Relaxed structures: AlBN2

In AlBN2, every N atom was replaced by P or As. Each began in the structure of AlBN2, and the atoms and the lattice relaxed within its symmetry.

AlBN2 (R3m), relaxed in PBE+D3 (CP2K):
{"group": "R3m", "cell": {"a": 2.853, "c": 14.016}, "sites": [["Al", "3a", 0, 0, 0.0009], ["B", "3a", 0, 0, 0.4956], ["N", "3a", 0, 0, 0.3867], ["N", "3a", 0, 0, 0.8668]]}

AlBAs2 (R3m), relaxed in PBE+D3 (CP2K):
{"group": "R3m", "cell": {"a": 3.709, "c": 18.639}, "sites": [["Al", "3a", 0, 0, 0.9991], ["As", "3a", 0, 0, 0.3862], ["As", "3a", 0, 0, 0.8666], ["B", "3a", 0, 0, 0.4981]]}
